Relaxed structures: Hf3Zr2N5

Biaxial strain was applied to Hf3Zr2N5 in the (0001) plane. Positive strain is tensile. Indices refer to the conventional cell of the ordered crystal (R-3m). On the cubic axes of the simpler crystal in which Zr and Hf aren't told apart, (0001) is of the type {111}. The atoms and the rest of the lattice relaxed, so that the only stress is the imposed one.

Hf3Zr2N5 (R-3m), relaxed in PBE:
{"group": "R-3m", "cell": {"a": 3.23, "c": 39.547}, "sites": [["Hf", "3b", 0, 0, 0.5], ["Hf", "6c", 0, 0, 0.1003], ["N", "3a", 0, 0, 0], ["N", "6c", 0, 0, 0.1998], ["N", "6c", 0, 0, 0.4016], ["Zr", "6c", 0, 0, 0.3]]}

Hf3Zr2N5 (R-3m), -2% biaxial strain in the (0001) plane, relaxed in PBE:
{"group": "R-3m", "cell": {"a": 3.165, "c": 40.241}, "sites": [["Hf", "3b", 0, 0, 0.5], ["Hf", "6c", 0, 0, 0.1003], ["N", "3a", 0, 0, 0], ["N", "6c", 0, 0, 0.1998], ["N", "6c", 0, 0, 0.4016], ["Zr", "6c", 0, 0, 0.2999]]}

Hf3Zr2N5 (R-3m), -1% biaxial strain in the (0001) plane, relaxed in PBE:
{"group": "R-3m", "cell": {"a": 3.198, "c": 39.889}, "sites": [["Hf", "3b", 0, 0, 0.5], ["Hf", "6c", 0, 0, 0.1003], ["N", "3a", 0, 0, 0], ["N", "6c", 0, 0, 0.1998], ["N", "6c", 0, 0, 0.4016], ["Zr", "6c", 0, 0, 0.3]]}

Hf3Zr2N5 (R-3m), +1% biaxial strain in the (0001) plane, relaxed in PBE:
{"group": "R-3m", "cell": {"a": 3.262, "c": 39.201}, "sites": [["Hf", "3b", 0, 0, 0.5], ["Hf", "6c", 0, 0, 0.1003], ["N", "3a", 0, 0, 0], ["N", "6c", 0, 0, 0.1998], ["N", "6c", 0, 0, 0.4015], ["Zr", "6c", 0, 0, 0.3001]]}

Hf3Zr2N5 (R-3m), +2% biaxial strain in the (0001) plane, relaxed in PBE:
{"group": "R-3m", "cell": {"a": 3.295, "c": 38.894}, "sites": [["Hf", "3b", 0, 0, 0.5], ["Hf", "6c", 0, 0, 0.1002], ["N", "3a", 0, 0, 0], ["N", "6c", 0, 0, 0.1998], ["N", "6c", 0, 0, 0.4015], ["Zr", "6c", 0, 0, 0.3001]]}

Hf3Zr2N5 (R-3m), +2% biaxial strain in the (0001) plane, other dimensions held, relaxed in PBE:
{"group": "R-3m", "cell": {"a": 3.295, "c": 39.55}, "sites": [["Hf", "3b", 0, 0, 0.5], ["Hf", "6c", 0, 0, 0.1002], ["N", "3a", 0, 0, 0], ["N", "6c", 0, 0, 0.1998], ["N", "6c", 0, 0, 0.4016], ["Zr", "6c", 0, 0, 0.3001]]}
